Relaxed structures: GeSi2

Biaxial strain was applied to GeSi2 in the (0001) plane. Positive strain is tensile. Indices refer to the conventional cell of the ordered crystal (P-3m1). On the cubic axes of the simpler crystal in which Si and Ge aren't told apart, (0001) is of the type {111}. The atoms and the rest of the lattice relaxed, so that the only stress is the imposed one.

GeSi2 (P-3m1), relaxed in PW91 (SIESTA):
{"group": "P-3m1", "cell": {"a": 3.952, "c": 9.67}, "sites": [["Ge", "2c", 0, 0, 0.3706], ["Si", "2d", "1/3", "2/3", 0.0397], ["Si", "2d", "1/3", "2/3", 0.2856]]}

GeSi2 (P-3m1), +1.2% biaxial strain in the (0001) plane, relaxed in PBEsol (Quantum ESPRESSO):
{"group": "P-3m1", "cell": {"a": 3.941, "c": 9.475}, "sites": [["Ge", "2c", 0, 0, 0.3703], ["Si", "2d", "1/3", "2/3", 0.0392], ["Si", "2d", "1/3", "2/3", 0.2872]]}

GeSi2 (P-3m1), +2.4% biaxial strain in the (0001) plane, relaxed in PBEsol (Quantum ESPRESSO):
{"group": "P-3m1", "cell": {"a": 3.987, "c": 9.432}, "sites": [["Ge", "2c", 0, 0, 0.3695], ["Si", "2d", "1/3", "2/3", 0.0385], ["Si", "2d", "1/3", "2/3", 0.2878]]}

GeSi2 (P-3m1), +3.6% biaxial strain in the (0001) plane, relaxed in PBEsol (Quantum ESPRESSO):
{"group": "P-3m1", "cell": {"a": 4.034, "c": 9.391}, "sites": [["Ge", "2c", 0, 0, 0.3688], ["Si", "2d", "1/3", "2/3", 0.0379], ["Si", "2d", "1/3", "2/3", 0.2884]]}

GeSi2 (P-3m1), +3.6% biaxial strain in the (0001) plane, relaxed in PBE (VASP):
{"group": "P-3m1", "cell": {"a": 4.079, "c": 9.507}, "sites": [["Ge", "2c", 0, 0, 0.3682], ["Si", "2d", "1/3", "2/3", 0.0379], ["Si", "2d", "1/3", "2/3", 0.2869]]}

GeSi2 (P-3m1), +3.6% biaxial strain in the (0001) plane, relaxed in r2SCAN (GPAW):
{"group": "P-3m1", "cell": {"a": 4.047, "c": 9.431}, "sites": [["Ge", "2c", 0, 0, 0.3692], ["Si", "2d", "1/3", "2/3", 0.0383], ["Si", "2d", "1/3", "2/3", 0.2884]]}

GeSi2 (P-3m1), +3.6% biaxial strain in the (0001) plane, relaxed in PW91 (SIESTA):
{"group": "P-3m1", "cell": {"a": 4.094, "c": 9.56}, "sites": [["Ge", "2c", 0, 0, 0.3684], ["Si", "2d", "1/3", "2/3", 0.038], ["Si", "2d", "1/3", "2/3", 0.2872]]}

GeSi2 (P-3m1), +3.6% biaxial strain in the (0001) plane, other dimensions held, relaxed in PBEsol (Quantum ESPRESSO):
{"group": "P-3m1", "cell": {"a": 4.034, "c": 9.521}, "sites": [["Ge", "2c", 0, 0, 0.3694], ["Si", "2d", "1/3", "2/3", 0.0386], ["Si", "2d", "1/3", "2/3", 0.2877]]}
